Crystal record: LiLa3In4 (I4mm)

LiLa3In4 was derived from CaIn (I4/mmm) by replacing 75% of the Ca by La in an ordered pattern, then replacing Ca by Li.

How was it computed?
We optimised the atoms and lattice with plane-wave PBEsol in VASP, keeping the symmetry. For comparison we relaxed it with the machine-learned potential SevenNet-0.

Computing times, on virtual CPUs of a shared server
Method | k-points | One run
PBEsol (VASP) | 7×7×7 | 2.3 min on 8 CPUs
MS2 (VASP) | 7×7×7 | 5.3 min on 4 CPUs
SevenNet-0 | n/a | under 1 s on 1 CPU
One run is the wall time to compute the 8-atom cell from scratch, at fixed geometry with those k-points, plus any analysis of its bands, orbitals and charges, which differs between methods.

The density of states is a broadened average over interpolated bands, and can be 20% or more from the value at the Fermi level itself.

Where are the atoms?
The crystal is tetragonal (I4mm). Its primitive cell in POSCAR format:
LiLa3In4
1.0
-3.6355 3.6355 4.2266
3.6355 -3.6355 4.2266
3.6355 3.6355 -4.2266
La Li In
3 1 4
Direct
0.7679 0.2679 0.5
0.2679 0.7679 0.5
0.6735 0.6735 0
0.2755 0.2755 0
0.7967 0.7967 0.5857
0.7967 0.2109 0
0.2109 0.7967 0
0.2109 0.2109 0.4143

What is known of its stability?
At 0 K, SevenNet-0 finds no imaginary vibration in a supercell of 64 atoms.

What does the calculation predict?
Method | Formation energy (eV/atom) | Volume per atom (Å³) | Bulk modulus (GPa) | Density of states at E_F (states/eV per atom)
PBEsol | −0.467 | 27.93 | n/a | 0.86
SevenNet-0 | −0.496 | 29.12 | 42 | n/a

It has no band gap in PBEsol, and the states at the Fermi level are mainly La d and In p.